Relaxed structures: Zn2SSe

In Zn2SSe, one Zn atom in 16 (site 3 of 4) was replaced by Al or Cu. All runs used one cell of 32 atoms, in which the atoms and the lattice relaxed.

Zn2SSe (Pmc21), relaxed in r2SCAN+SOC:
{"group": "Pmc2_1", "cell": {"a": 3.904, "b": 6.77, "c": 12.784}, "sites": [["S", "2a", 0, 0.4985, 0.3121], ["S", "2b", 0.5, 0.338, 0.0619], ["Se", "2a", 0, 0.1703, 0.5627], ["Se", "2b", 0.5, 0.0019, 0.3136], ["Zn", "2a", 0, 0.1769, 0.7524], ["Zn", "2a", 0, 0.4913, 0.996], ["Zn", "2b", 0.5, 0.0108, 0.0039], ["Zn", "2b", 0.5, 0.3435, 0.2475]]}

Al substituting for Zn (site 3 of 4) in Zn2SSe (Pmc21), 1 in 16, relaxed in r2SCAN:
32
Lattice="7.8576 0 0 3.9288 -6.8049 0.0032 3.9288 0.0061 -12.7982" pbc="T T T"
Zn 5.892 -3.331 -12.747
Zn 9.823 -3.331 -12.747
Se 7.858 -6.789 -10.423
Se 11.786 -6.792 -10.387
S 5.894 -3.411 -10.383
S 9.821 -3.411 -10.383
Zn 5.883 -1.201 -9.667
Zn 9.832 -1.201 -9.667
Zn 7.858 -4.468 -9.612
Zn 11.786 -4.457 -9.583
S 7.858 -4.538 -7.17
S 11.786 -4.492 -7.194
Se 5.879 -1.148 -7.184
Se 9.836 -1.148 -7.184
Al 7.858 -6.725 -6.466
Zn 11.786 -6.682 -6.423
Zn 5.864 -3.491 -6.318
Zn 9.851 -3.491 -6.318
Se 3.929 -0.004 -4.057
S 5.894 -3.379 -3.982
S 9.822 -3.379 -3.982
Se 7.858 -0.011 -4.004
Zn 5.874 -5.579 -3.229
Zn 9.841 -5.579 -3.229
Zn 3.929 -2.361 -3.146
Zn 7.858 -2.337 -3.147
Se 5.902 -5.649 -0.802
Se 9.813 -5.649 -0.802
S 3.929 -2.299 -0.781
S 7.858 -2.304 -0.786
Zn 7.858 -0.075 -0.08
Zn 3.929 -0.08 -0.038

Al substituting for Zn (site 3 of 4) in Zn2SSe (Pmc21), 1 in 16, relaxed in PBEsol:
32
Lattice="7.8151 0 0 3.9076 -6.7674 0.0029 3.9076 0.0054 -12.7029" pbc="T T T"
Zn 5.86 -3.312 -12.654
Zn 9.77 -3.312 -12.654
Se 7.815 -6.75 -10.345
Se 11.723 -6.753 -10.311
S 5.862 -3.394 -10.306
S 9.769 -3.394 -10.306
Zn 5.852 -1.196 -9.596
Zn 9.779 -1.196 -9.596
Zn 7.815 -4.441 -9.54
Zn 11.723 -4.431 -9.514
S 7.815 -4.491 -7.122
S 11.723 -4.464 -7.142
Se 5.86 -1.151 -7.133
Se 9.77 -1.151 -7.133
Al 7.815 -6.686 -6.425
Zn 11.723 -6.642 -6.374
Zn 5.831 -3.475 -6.267
Zn 9.8 -3.475 -6.267
Se 3.908 -0.007 -4.015
Se 7.815 -0.013 -3.969
S 5.863 -3.357 -3.949
S 9.767 -3.357 -3.949
Zn 5.845 -5.547 -3.209
Zn 9.786 -5.547 -3.209
Zn 3.908 -2.349 -3.123
Zn 7.815 -2.326 -3.125
Se 5.871 -5.617 -0.794
Se 9.76 -5.617 -0.794
S 3.908 -2.29 -0.772
S 7.815 -2.294 -0.778
Zn 7.815 -0.077 -0.086
Zn 3.908 -0.082 -0.043

Al substituting for Zn (site 3 of 4) in Zn2SSe (Pmc21), 1 in 16, relaxed in r2SCAN+SOC:
32
Lattice="7.8601 0 0 3.93 -6.8036 0.0032 3.93 0.006 -12.797" pbc="T T T"
Zn 5.893 -3.33 -12.746
Zn 9.827 -3.33 -12.746
Se 7.86 -6.789 -10.423
Se 11.79 -6.791 -10.385
S 5.896 -3.411 -10.382
S 9.825 -3.411 -10.382
Zn 5.885 -1.201 -9.666
Zn 9.835 -1.201 -9.666
Zn 7.86 -4.467 -9.612
Zn 11.79 -4.456 -9.582
S 7.86 -4.536 -7.17
S 11.79 -4.49 -7.193
Se 5.881 -1.148 -7.183
Se 9.839 -1.148 -7.183
Al 7.86 -6.724 -6.466
Zn 11.79 -6.682 -6.423
Zn 5.866 -3.49 -6.317
Zn 9.854 -3.49 -6.317
Se 3.93 -0.004 -4.057
S 5.896 -3.377 -3.981
S 9.824 -3.377 -3.981
Se 7.86 -0.01 -4.004
Zn 5.877 -5.577 -3.229
Zn 9.844 -5.577 -3.229
Zn 3.93 -2.36 -3.144
Zn 7.86 -2.336 -3.148
Se 5.905 -5.648 -0.802
Se 9.816 -5.648 -0.802
S 3.93 -2.299 -0.78
S 7.86 -2.304 -0.786
Zn 7.86 -0.075 -0.082
Zn 3.93 -0.08 -0.038

Cu substituting for Zn (site 3 of 4) in Zn2SSe (Pmc21), 1 in 16, relaxed in r2SCAN:
32
Lattice="7.7361 0 0 3.868 -6.7744 0.0029 3.868 0.0054 -12.799" pbc="T T T"
Zn 5.801 -3.318 -12.743
Zn 9.671 -3.318 -12.743
Se 7.736 -6.752 -10.411
Se 11.604 -6.761 -10.405
S 5.801 -3.392 -10.395
S 9.671 -3.392 -10.395
Zn 11.604 -4.45 -9.56
Zn 5.798 -1.204 -9.607
Zn 9.674 -1.204 -9.607
Zn 7.736 -4.441 -9.543
S 7.736 -4.51 -7.196
S 11.604 -4.492 -7.193
Se 5.76 -1.141 -7.19
Se 9.712 -1.141 -7.19
Cu 7.736 -6.669 -6.437
Zn 11.604 -6.703 -6.443
Zn 5.822 -3.45 -6.357
Zn 9.651 -3.45 -6.357
Se 3.868 -0.027 -4.055
S 5.801 -3.382 -4.002
S 9.671 -3.382 -4.002
Se 7.736 -0.017 -4.017
Zn 5.823 -5.576 -3.23
Zn 9.649 -5.576 -3.23
Zn 3.868 -2.308 -3.169
Zn 7.736 -2.33 -3.172
Se 5.803 -5.609 -0.803
Se 9.669 -5.609 -0.803
S 3.868 -2.281 -0.793
S 7.736 -2.279 -0.799
Zn 3.868 -0.075 -0.045
Zn 7.736 -0.073 -0.044

Cu substituting for Zn (site 3 of 4) in Zn2SSe (Pmc21), 1 in 16, relaxed in PBEsol:
32
Lattice="7.6824 0 0 3.8412 -6.7352 0.0027 3.8412 0.0051 -12.7209" pbc="T T T"
Zn 5.761 -3.298 -12.662
Zn 9.604 -3.298 -12.662
Se 7.682 -6.711 -10.347
Se 11.524 -6.72 -10.341
S 5.761 -3.374 -10.331
S 9.604 -3.374 -10.331
Zn 7.682 -4.414 -9.481
Zn 11.524 -4.423 -9.499
Zn 5.758 -1.202 -9.545
Zn 9.607 -1.202 -9.545
S 7.682 -4.489 -7.15
S 11.524 -4.464 -7.148
Se 5.71 -1.131 -7.142
Se 9.655 -1.131 -7.142
Zn 11.524 -6.665 -6.41
Cu 7.682 -6.617 -6.397
Zn 5.783 -3.428 -6.32
Zn 9.582 -3.428 -6.32
S 5.76 -3.362 -3.98
S 9.604 -3.362 -3.98
Se 3.841 -0.03 -4.041
Se 7.682 -0.019 -3.995
Zn 5.784 -5.541 -3.213
Zn 9.581 -5.541 -3.213
Zn 7.682 -2.319 -3.152
Zn 3.841 -2.296 -3.148
Se 5.763 -5.575 -0.799
Se 9.602 -5.575 -0.799
S 3.841 -2.271 -0.79
S 7.682 -2.269 -0.796
Zn 3.841 -0.079 -0.044
Zn 7.682 -0.078 -0.045

Cu substituting for Zn (site 3 of 4) in Zn2SSe (Pmc21), 1 in 16, relaxed in r2SCAN+SOC:
32
Lattice="7.7385 0 0 3.8693 -6.7737 0.0035 3.8693 0.0067 -12.7962" pbc="T T T"
Zn 5.803 -3.317 -12.74
Zn 9.674 -3.317 -12.74
Se 7.739 -6.75 -10.408
Se 11.608 -6.759 -10.402
S 5.802 -3.39 -10.392
S 9.675 -3.39 -10.392
Zn 11.608 -4.447 -9.557
Zn 5.8 -1.203 -9.605
Zn 9.677 -1.203 -9.605
Zn 7.739 -4.439 -9.541
S 7.739 -4.506 -7.194
S 11.608 -4.489 -7.19
Se 5.761 -1.138 -7.187
Se 9.716 -1.138 -7.187
Cu 7.739 -6.663 -6.436
Zn 11.608 -6.701 -6.442
Zn 5.823 -3.447 -6.356
Zn 9.654 -3.447 -6.356
Se 3.869 -0.028 -4.053
S 5.803 -3.382 -4.001
S 9.674 -3.382 -4.001
Se 7.739 -0.017 -4.017
Zn 5.825 -5.576 -3.23
Zn 9.652 -5.576 -3.23
Zn 3.869 -2.309 -3.168
Zn 7.739 -2.33 -3.171
Se 5.805 -5.61 -0.803
Se 9.672 -5.61 -0.803
S 3.869 -2.283 -0.793
S 7.739 -2.28 -0.799
Zn 3.869 -0.076 -0.045
Zn 7.739 -0.074 -0.045
